Relaxed structures: MgYRu

Films of MgYRu with (010) faces were cut to different thicknesses. Each has the bulk's composition, and bare surfaces. Indices refer to the conventional cell of the ordered crystal (Cmcm). The in-plane lattice was held at the bulk's, and all atoms relaxed.

The (010) surface of MgYRu (Cmcm), 4.5 Å film, relaxed in PBEsol (Quantum ESPRESSO):
12
Lattice="8.8641 0 0 0 5.8456 0 0 0 16.3766" pbc="T T F"
Y 0.668 0 6.724
Y 3.764 0 6.724
Mg 6.648 1.484 7.101
Ru 2.216 2.923 7.096
Mg 6.648 4.361 7.101
Ru 0 2.923 8.188
Ru 4.432 2.923 8.188
Mg 2.216 1.484 9.276
Ru 6.648 2.923 9.281
Mg 2.216 4.361 9.276
Y 5.1 0 9.652
Y 8.196 0 9.652

The (010) surface of MgYRu (Cmcm), 9.1 Å film, relaxed in PBEsol (Quantum ESPRESSO):
24
Lattice="8.8641 0 0 0 5.8456 0 0 0 20.9172" pbc="T T F"
Y 0.64 0 6.568
Y 3.792 0 6.568
Ru 2.216 2.923 6.96
Mg 6.648 1.487 7.242
Mg 6.648 4.359 7.242
Ru 0.034 2.923 8.214
Ru 4.399 2.923 8.214
Mg 2.216 1.414 9.016
Mg 2.216 4.432 9.016
Ru 6.648 2.923 9.55
Y 4.925 0 9.75
Y 8.371 0 9.75
Y 0.493 2.923 11.167
Y 3.939 2.923 11.167
Ru 2.216 0 11.367
Mg 6.648 1.509 11.901
Mg 6.648 4.337 11.901
Ru 4.466 0 12.704
Ru 8.831 0 12.704
Mg 2.216 1.436 13.675
Mg 2.216 4.41 13.675
Ru 6.648 0 13.957
Y 5.072 2.923 14.349
Y 8.225 2.923 14.349

The (010) surface of MgYRu (Cmcm), 13.6 Å film, relaxed in PBEsol (Quantum ESPRESSO):
36
Lattice="8.8641 0 0 0 5.8456 0 0 0 25.4578" pbc="T T F"
Y 0.628 0 6.549
Y 3.805 0 6.549
Ru 2.216 2.923 6.924
Mg 6.648 1.489 7.292
Mg 6.648 4.357 7.292
Ru 0.052 2.923 8.178
Ru 4.38 2.923 8.178
Mg 2.216 1.409 8.976
Mg 2.216 4.437 8.976
Ru 6.648 2.923 9.627
Y 4.932 0 9.758
Y 8.364 0 9.758
Y 0.446 2.923 11.072
Y 3.986 2.923 11.072
Ru 2.216 0 11.278
Mg 6.648 1.479 11.988
Mg 6.648 4.367 11.988
Ru 0 0 12.729
Ru 4.432 0 12.729
Mg 2.216 1.479 13.47
Mg 2.216 4.367 13.47
Ru 6.648 0 14.18
Y 4.878 2.923 14.385
Y 8.418 2.923 14.385
Y 0.5 0 15.7
Y 3.932 0 15.7
Ru 2.216 2.923 15.831
Mg 6.648 1.409 16.482
Mg 6.648 4.437 16.482
Ru 4.484 2.923 17.28
Ru 8.812 2.923 17.28
Mg 2.216 1.489 18.166
Mg 2.216 4.357 18.166
Ru 6.648 2.923 18.534
Y 5.06 0 18.909
Y 8.237 0 18.909
